Relaxed structures: In2Ga2AlP5

Films of In2Ga2AlP5 with (010) faces were cut to different thicknesses. Each has the bulk's composition, and bare surfaces. Indices refer to the conventional cell of the ordered crystal (Imm2). On the tetragonal axes of the simpler crystal in which Al and Ga aren't told apart, (010) is of the type {100}. The in-plane lattice was held at the bulk's, and all atoms relaxed.

In2Ga2AlP5 (Imm2), relaxed in PBEsol (Quantum ESPRESSO):
{"group": "Imm2", "cell": {"a": 3.963, "b": 3.968, "c": 28.157}, "sites": [["Al", "2a", 0, 0, 0.8029], ["Ga", "2a", 0, 0, 0.397], ["Ga", "2a", 0, 0, 0.5999], ["In", "2a", 0, 0, 0.2014], ["In", "2a", 0, 0, 0.9985], ["P", "2b", 0, 0.5, 0.1465], ["P", "2b", 0, 0.5, 0.3499], ["P", "2b", 0, 0.5, 0.5535], ["P", "2b", 0, 0.5, 0.7567], ["P", "2b", 0, 0.5, 0.9436]]}

The (010) surface of In2Ga2AlP5 (Imm2), 4.0 Å film, relaxed in PBEsol (Quantum ESPRESSO):
20
Lattice="3.9632 0 0 0 28.1571 0 0 0 14.9849" pbc="T T F"
P 0 15.177 5.08
P 0 21.463 5.433
In 1.982 14.205 6.212
In 1.982 20.178 6.183
Ga 0 17.06 6.385
P 0 9.252 6.531
P 0 26.557 7.008
Ga 0 11.383 7.347
P 1.982 17.962 7.259
Al 0 22.745 7.335
Ga 1.982 25.461 7.638
P 0 3.884 7.726
Al 1.982 8.667 7.65
P 1.982 12.478 7.977
P 1.982 23.331 8.454
Ga 1.982 2.981 8.599
In 0 0.126 8.773
In 0 6.099 8.802
P 1.982 7.385 9.551
P 1.982 1.098 9.905

The (010) surface of In2Ga2AlP5 (Imm2), 6.0 Å film, relaxed in PBEsol (Quantum ESPRESSO):
30
Lattice="3.9632 0 0 0 28.1571 0 0 0 16.9698" pbc="T T F"
P 0 4.116 6.233
P 0 26.587 6.234
P 0 9.84 6.345
P 0 15.629 6.303
P 0 21.352 6.316
In 1.982 14.229 6.809
In 1.982 19.962 6.833
Ga 1.982 3.012 6.863
Al 1.982 8.717 6.889
Ga 1.982 25.484 6.868
P 1.982 1.305 8.485
In 0 5.391 8.485
P 1.982 6.986 8.485
Ga 0 10.944 8.485
P 1.982 12.309 8.485
Ga 0 16.648 8.485
P 1.982 18.018 8.485
Al 0 22.39 8.485
P 1.982 23.761 8.485
In 0 27.865 8.485
Ga 1.982 3.012 10.107
Al 1.982 8.717 10.081
In 1.982 19.962 10.137
Ga 1.982 25.484 10.101
In 1.982 14.229 10.161
P 0 9.84 10.625
P 0 4.116 10.737
P 0 15.629 10.666
P 0 21.352 10.654
P 0 26.587 10.736

The (010) surface of In2Ga2AlP5 (Imm2), 7.9 Å film, relaxed in PBEsol (Quantum ESPRESSO):
40
Lattice="3.9632 0 0 0 28.1571 0 0 0 18.9547" pbc="T T F"
P 0 15.626 6.224
P 0 26.58 6.247
P 0 4.087 6.265
P 0 21.394 6.265
P 0 9.812 6.353
In 1.982 14.295 6.892
In 1.982 20.062 6.926
Ga 1.982 3.051 7.013
Al 1.982 8.763 7.034
Ga 1.982 25.532 6.981
Ga 0 16.757 8.293
In 0 5.493 8.39
Ga 0 11.047 8.37
P 1.982 18.083 8.448
Al 0 22.484 8.353
In 0 27.976 8.378
P 1.982 12.372 8.479
P 1.982 1.373 8.627
P 1.982 7.049 8.607
P 1.982 23.815 8.561
P 0 15.452 10.328
P 0 21.127 10.347
P 0 9.737 10.394
P 0 4.004 10.507
P 0 26.451 10.475
Al 1.982 8.405 10.602
In 1.982 13.898 10.577
In 1.982 19.571 10.564
Ga 1.982 25.126 10.585
Ga 1.982 2.678 10.661
Ga 0 17.13 11.942
Al 0 22.842 11.921
In 0 5.984 12.029
Ga 0 11.453 11.973
In 0 0.216 12.063
P 1.982 23.891 12.602
P 1.982 1.547 12.731
P 1.982 7.315 12.69
P 1.982 12.501 12.708
P 1.982 18.165 12.69
